Relaxed structures: Si5C3Ge2

In Si5C3Ge2, every Si atom was replaced by Sn or Pb. Each began in the structure of Si5C3Ge2, and the atoms and the lattice relaxed within its symmetry.

Sn5C3Ge2 (R3m), unstable to distortion according to a learned potential, relaxed in LDA (VASP):
{"group": "R3m", "cell": {"a": 3.247, "c": 61.517}, "sites": [["C", "3a", 0, 0, 0.0812], ["C", "3a", 0, 0, 0.3206], ["C", "3a", 0, 0, 0.3442], ["Ge", "3a", 0, 0, 0.7387], ["Ge", "3a", 0, 0, 0.9737], ["Sn", "3a", 0, 0, 0.1186], ["Sn", "3a", 0, 0, 0.5], ["Sn", "3a", 0, 0, 0.5486], ["Sn", "3a", 0, 0, 0.6947], ["Sn", "3a", 0, 0, 0.9297]]}

Pb5C3Ge2 (R3m), unstable to distortion according to a learned potential, relaxed in LDA (VASP):
{"group": "R3m", "cell": {"a": 3.31, "c": 64.71}, "sites": [["C", "3a", 0, 0, 0.658], ["C", "3a", 0, 0, 0.6797], ["C", "3a", 0, 0, 0.9198], ["Ge", "3a", 0, 0, 0.0261], ["Ge", "3a", 0, 0, 0.2602], ["Pb", "3a", 0, 0, 0.0696], ["Pb", "3a", 0, 0, 0.3051], ["Pb", "3a", 0, 0, 0.4506], ["Pb", "3a", 0, 0, 0.4998], ["Pb", "3a", 0, 0, 0.8811]]}
